Crystal record: Au3InBiSb (Cmme)

Au3InBiSb was modelled from Au3InSb2 (I4/mmm) by making a 2 + 2 superlattice of Sb and Bi (110) planes (on the ordered crystal's own axes).

How was it computed?
We optimised the atoms and lattice with plane-wave r2SCAN in VASP, keeping the symmetry. We then ran the hybrid HSE06 (VASP) on the result. For comparison we relaxed it with PBEsol (VASP).

Computing times, on virtual CPUs of a shared Intel Xeon server
Method | k-points | One run
r2SCAN (VASP) | 6×6×3 | 5.6 min on 16 CPUs
PBEsol (VASP) | 6×6×3 | 3.4 min on 12 CPUs
HSE06 (VASP) | 6×6×4 | 9.1 h on 16 CPUs
One run is the wall time to compute the 24-atom cell from scratch, at fixed geometry with those k-points, plus any analysis of its bands, orbitals and charges, which differs between methods. HSE06 (VASP) takes its exact exchange from every second k-point along each axis.

HSE06 tends to make a metal's bands too wide and its moments too large, so a GGA is often nearer to measurement. The density of states is a broadened average over interpolated bands, and can be 20% or more from the value at the Fermi level itself.

Where are the atoms?
data_Au3InBiSb
_symmetry_space_group_name_H-M 'Cmme'
_symmetry_Int_Tables_number 67
_cell_length_a 5.754
_cell_length_b 17.332
_cell_length_c 11.514
_cell_angle_alpha 90
_cell_angle_beta 90
_cell_angle_gamma 90
loop_
_atom_site_label
_atom_site_fract_x
_atom_site_fract_y
_atom_site_fract_z
In1 0 0.25 0.377
In2 0 0.75 0.1257
Bi1 0 0.0839 0.6242
Sb1 0 0.0914 0.1247
Au1 0 0.25 0.6263
Au2 0 0.25 0.124
Au3 0 0.0873 0.3679
Au4 0 0.5799 0.1192

What does the calculation predict?
Formation energy (eV/atom): r2SCAN gives −0.074, PBEsol gives −0.059
Volume per atom (Å³): r2SCAN gives 23.92, PBEsol gives 23.25
Density of states within 0.4 eV of E_F (states/eV per atom): r2SCAN gives 0.45, HSE06 gives 0.40, PBEsol gives 0.45

It has no band gap in r2SCAN. It has none in HSE06 either. The machine-learned potential SevenNet-0 has no result, as it relaxes the crystal to another structure.